Relaxed structures: NaMnCl3

In NaMnCl3, one Mn atom in 6 was replaced by Al or Fe. All runs used one cell of 30 atoms, in which the atoms and the lattice relaxed.

Al substituting for Mn in NaMnCl3 (R-3), 1 in 6, spin-polarized, relaxed in PBEsol (VASP):
30
Lattice="6.5021 0 0 3.2511 5.631 0 0 0 18.4165" pbc="T T T"
Mn 6.502 3.754 0.101
Cl 2.376 0.05 1.393
Cl 5.271 2.033 1.393
Cl 2.106 3.548 1.393
Na 0 0 2.729
Na 3.251 1.877 3.421
Cl 7.374 1.825 4.749
Cl 4.396 3.964 4.749
Cl 7.737 5.473 4.749
Mn 6.502 3.754 6.034
Mn 0 0 6.26
Cl 5.678 1.927 7.623
Cl 8.497 3.954 7.623
Cl 5.332 5.382 7.623
Na 3.251 1.877 8.723
Na 6.502 3.754 9.567
Cl 4.536 0.202 10.918
Cl 1.158 1.601 10.918
Cl 4.059 3.827 10.918
Al 0 0 12.219
Mn 3.251 1.877 12.338
Cl 1.916 0.149 13.616
Cl 5.415 1.585 13.616
Cl 2.422 3.897 13.616
Na 6.502 3.754 14.981
Na 0 0 15.891
Cl 7.692 2.146 16.924
Cl 4.515 3.528 16.924
Cl 7.3 5.588 16.924
Mn 3.251 1.877 18.31

Fe substituting for Mn in NaMnCl3 (R-3), 1 in 6, spin-polarized, relaxed in PBEsol (VASP):
30
Lattice="6.5018 0 0 3.2509 5.6308 0 0 0 18.4667" pbc="T T T"
Mn 6.502 3.754 0.101
Cl 2.402 0.052 1.414
Cl 5.256 2.054 1.414
Cl 2.095 3.524 1.414
Na 0 0 2.701
Na 3.251 1.877 3.461
Cl 7.35 1.824 4.742
Cl 4.407 3.984 4.742
Cl 7.749 5.453 4.742
Mn 6.502 3.754 6.057
Mn 0 0 6.287
Cl 5.659 1.931 7.6
Cl 8.502 3.935 7.6
Cl 5.345 5.396 7.6
Na 3.251 1.877 8.859
Na 6.502 3.754 9.668
Cl 4.463 0.242 10.906
Cl 1.229 1.644 10.906
Cl 4.06 3.744 10.906
Fe 0 0 12.235
Mn 3.251 1.877 12.407
Cl 1.983 0.164 13.698
Cl 5.368 1.636 13.698
Cl 2.401 3.831 13.698
Na 6.502 3.754 14.99
Na 0 0 15.74
Cl 7.66 2.108 17.024
Cl 4.498 3.574 17.024
Cl 7.348 5.579 17.024
Mn 3.251 1.877 18.341
